Monoclinic Sc2AlGaN4 from first principles

This crystal was derived from ScAlN2 (C2/m; itself made from ScN by substitution) by making a 2 + 2 superlattice of Al and Ga (100) planes ({111} on the underlying cubic axes).

Method
VASP relaxed the cell in PBEsol, with PBE PAW potentials (N, Al, Sc_sv, Ga_d), a 520 eV cutoff, Gaussian smearing of 0.02 eV. That geometry also served for mBJ (VASP). A copy was also relaxed with the machine-learned potential SevenNet-0.

Computing times, on virtual CPUs of a shared server
Method | k-points | One run
PBEsol (VASP) | 8×5×3 | 5 min on 2 CPUs
mBJ (VASP) | 8×5×3 | 4.1 min on 4 CPUs
SevenNet-0 | n/a | under 1 s on 1 CPU
One run is the wall time to compute the 16-atom cell from scratch, at fixed geometry with those k-points, plus any analysis of its bands, orbitals and charges, which differs between methods.

Properties
Property | Method and value
Band gap (eV) | PBEsol gives 0.88, mBJ gives 1.97
Formation energy (eV/atom) | PBEsol gives −1.354, SevenNet-0 gives −1.264
Volume per atom (Å³) | PBEsol gives 10.12, SevenNet-0 gives 10.41
Bulk modulus (GPa) | SevenNet-0 gives 229
Harmonic-mean electron mass (m_e) | PBEsol gives 0.367
Harmonic-mean hole mass (m_e) | PBEsol gives 0.42

In PBEsol the gap is direct in this ordered cell; the valence edge is mainly N p; the conduction edge is mainly Sc d.

Stability
At 0 K, SevenNet-0 finds it unstable, with imaginary vibration at the zone centre (down to 109i cm⁻¹).

Structure
The crystal is monoclinic, P2/m (No. 10), with a = 5.300 Å, b = 3.056 Å, c = 10.131 Å, β = 99.1°. Its sites are N 1a (0, 0, 0), 1f (0, 1/2, 1/2), 1e (1/2, 1/2, 0), 1g (1/2, 0, 1/2), 2m (0.730, 0, 0.2499), 2n (0.261, 1/2, 0.2406); Ga 2n (0.623, 1/2, 0.3698); Al 2m (0.374, 0, 0.1247); Sc 2m (0.134, 0, 0.3753), 2n (0.868, 1/2, 0.1241).